K2Na3F5 (I4/mmm)

K2Na3F5 was built from K2Na3Cl5 (I4/mmm; itself made from NaCl by substitution) by replacing Cl by F.

The DFT code relaxed the cell in PBEsol, with the DFT code's soft PAW datasets, plane waves to 420 eV, Gaussian smearing of 0.02 eV. That geometry also served for the hybrid HSE06. A copy was also relaxed with the machine-learned potential PET-MAD-S 1.6 and r2SCAN.

Computing times, on virtual CPUs of a shared Intel Xeon (Granite Rapids) server
Method | k-points | One run
PBEsol | 8×8×8 | 93 s on 1 CPU
r2SCAN | 8×8×8 | 56 s on 1 CPU
HSE06 | 4×4×4 | 4 min on 1 CPU
PET-MAD-S 1.6 | n/a | under 1 s on 1 CPU
One run is the wall time to compute the 10-atom cell from scratch, at fixed geometry with those k-points, plus any analysis of its bands, orbitals and charges, which differs between methods.

{"space_group": "I4/mmm (No. 139)", "abc_angstrom": [3.541, 3.541, 24.375], "angles": [90, 90, 90], "sites": [["Na", "2a", 0, 0, 0], ["Na", "4e", 0, 0, 0.4074], ["F", "4e", 0, 0, 0.0915], ["F", "4e", 0, 0, 0.3097], ["F", "2b", 0, 0, 0.5], ["K", "4e", 0, 0, 0.1956]]}

K has 6 F at 2.51 to 2.78 Å; Na has 6 F at 2.23 to 2.50 Å.

Property | Method and value
Band gap (eV) | PBEsol gives 5.83, HSE06 gives 8.02, r2SCAN gives 6.72
Formation energy (eV/atom) | PBEsol gives −2.661, PET-MAD-S 1.6 gives −2.906
Volume per atom (Å³) | PBEsol gives 15.28, PET-MAD-S 1.6 gives 15.23, r2SCAN gives 15.17
Mean static permittivity | PBEsol gives 12.1, r2SCAN gives 10.6
Bulk modulus (GPa) | PBEsol gives 38, PET-MAD-S 1.6 gives 40
Harmonic-mean electron mass (m_e) | PBEsol gives 0.576

In PBEsol the gap is direct; the valence edge is mainly F p; the conduction edge is mainly Na s and K s.

At 0 K, PBEsol finds no imaginary vibration at the zone centre.